Relaxed structures: MgSnO3

The amount of Ga in MgSnO3 was varied, by putting it in place of one Sn atom in cells of 40 and 20 atoms. In each cell the atoms and the lattice relaxed.

Ga substituting for Sn in MgSnO3 (R32), 12.5% Ga, spin-polarized, relaxed in PBEsol (VASP):
{"group": "R3", "cell": {"a": 10.466, "c": 14.138}, "sites": [["Ga", "3a", 0, 0, 0.6055], ["Mg", "3a", 0, 0, 0.1065], ["Mg", "3a", 0, 0, 0.8933], ["Mg", "9b", 0.1667, 0.8324, 0.4392], ["Mg", "9b", 0.1698, 0.8299, 0.228], ["O", "9b", 0.0015, 0.3503, 0.0004], ["O", "9b", 0.0047, 0.1493, 0.5023], ["O", "9b", 0.0153, 0.8336, 0.3341], ["O", "9b", 0.0176, 0.1847, 0.8337], ["O", "9b", 0.0183, 0.6845, 0.8326], ["O", "9b", 0.1523, 0.1518, 0.9993], ["O", "9b", 0.1642, 0.4807, 0.8323], ["O", "9b", 0.1727, 0.6816, 0.3317], ["Sn", "3a", 0, 0, 0.4019], ["Sn", "9b", 0.0038, 0.5024, 0.3954], ["Sn", "9b", 0.1673, 0.8325, 0.9352]]}

Ga substituting for Sn in MgSnO3 (R32), 25% Ga, spin-polarized, relaxed in PBEsol (VASP):
20
Lattice="-5.2093 0 0 -2.6046 4.5114 0 2.6046 1.5038 -9.3941" pbc="T T T"
Sn -2.605 4.511 -8.465
Mg -2.605 1.504 -7.859
O 0.768 1.343 -7.027
O -1.826 3.175 -7.027
O -4.152 4.505 -7.027
Mg 0 3.008 -6.167
Sn -2.605 4.511 -5.525
O -0.858 1.642 -4.673
O -3.598 2.947 -4.673
O -5.963 4.433 -4.673
Ga -2.605 1.504 -3.837
Mg -5.209 3.008 -3.273
O -4.143 1.492 -2.384
O -1.845 2.842 -2.384
O -4.43 4.689 -2.384
Mg -2.605 4.511 -1.495
Sn -2.605 1.504 -0.956
O -0.789 1.366 -0.007
O -3.393 3.145 -0.007
O -6.236 4.512 -0.007
